Relaxed structures: Cd2SnO4

One point defect at a time was put into Cd2SnO4: Cd vacancy; Sn vacancy. The perfect cell has 28 atoms. Its lattice was held, and the atoms relaxed.

Cd2SnO4 (Fd-3m), relaxed in r2SCAN (VASP):
{"group": "Fd-3m", "origin": 2, "cell": {"a": 9.222}, "sites": [["Cd", "16d", 0, 0, 0.5], ["O", "32e", 0.0009, 0.0009, 0.2491], ["Sn", "8a", 0.125, 0.125, 0.125]]}

Cd2SnO4 (Fd-3m), relaxed in LDA (VASP):
{"group": "Fd-3m", "origin": 2, "cell": {"a": 9.11}, "sites": [["Cd", "16d", 0, 0, 0.5], ["O", "32e", 0.0001, 0.0001, 0.7499], ["Sn", "8a", 0.125, 0.125, 0.125]]}

A neutral Cd vacancy in Cd2SnO4 (Fd-3m), 28-atom cell, spin-polarized, relaxed in r2SCAN (VASP):
{"group": "P2/m", "cell": {"a": 6.521, "b": 6.521, "c": 9.222, "beta": 90.0}, "sites": [["Cd", "1a", 0, 0, 0], ["Cd", "1f", 0, 0.5, 0.5], ["Cd", "1h", 0.5, 0.5, 0.5], ["Cd", "4o", 0.2702, 0.2453, 0.2406], ["O", "2m", 0.0046, 0, 0.2566], ["O", "2m", 0.4981, 0, 0.7289], ["O", "2n", 0.0171, 0.5, 0.2543], ["O", "2n", 0.4826, 0.5, 0.7536], ["O", "4o", 0.2278, 0.2554, 0.9988], ["O", "4o", 0.2471, 0.2525, 0.4957], ["Sn", "2m", 0.2427, 0, 0.6177], ["Sn", "2n", 0.2289, 0.5, 0.8736]]}

A neutral Cd vacancy in Cd2SnO4 (Fd-3m), 28-atom cell, spin-polarized, relaxed in LDA (VASP):
{"group": "P2/m", "cell": {"a": 6.442, "b": 6.442, "c": 9.11, "beta": 90.0}, "sites": [["Cd", "1a", 0, 0, 0], ["Cd", "1f", 0, 0.5, 0.5], ["Cd", "1h", 0.5, 0.5, 0.5], ["Cd", "4o", 0.271, 0.2459, 0.2399], ["O", "2m", 0.0069, 0, 0.2555], ["O", "2m", 0.4999, 0, 0.271], ["O", "2n", 0.0191, 0.5, 0.2556], ["O", "2n", 0.4832, 0.5, 0.7512], ["O", "4o", 0.2294, 0.253, 0.0001], ["O", "4o", 0.2466, 0.2544, 0.4936], ["Sn", "2m", 0.2427, 0, 0.6175], ["Sn", "2n", 0.2289, 0.5, 0.8747]]}

A neutral Sn vacancy in Cd2SnO4 (Fd-3m), 28-atom cell, spin-polarized, relaxed in r2SCAN (VASP):
{"group": "P-4m2", "cell": {"a": 6.521, "c": 9.222}, "sites": [["Cd", "4j", 0, 0.2521, 0.1219], ["Cd", "4k", 0.2599, 0.5, 0.3689], ["O", "4j", 0, 0.2507, 0.8692], ["O", "4j", 0, 0.2969, 0.3664], ["O", "4k", 0.251, 0.5, 0.119], ["O", "4k", 0.2548, 0.5, 0.627], ["Sn", "1b", 0.5, 0.5, 0], ["Sn", "2g", 0, 0.5, 0.7465]]}

A neutral Sn vacancy in Cd2SnO4 (Fd-3m), 28-atom cell, spin-polarized, relaxed in LDA (VASP):
{"group": "P-4m2", "cell": {"a": 6.442, "c": 9.11}, "sites": [["Cd", "4j", 0, 0.2514, 0.1237], ["Cd", "4k", 0.2543, 0.5, 0.3714], ["O", "4j", 0, 0.2506, 0.8738], ["O", "4j", 0, 0.2881, 0.3638], ["O", "4k", 0.249, 0.5, 0.1204], ["O", "4k", 0.2581, 0.5, 0.6269], ["Sn", "1b", 0.5, 0.5, 0], ["Sn", "2g", 0, 0.5, 0.7469]]}
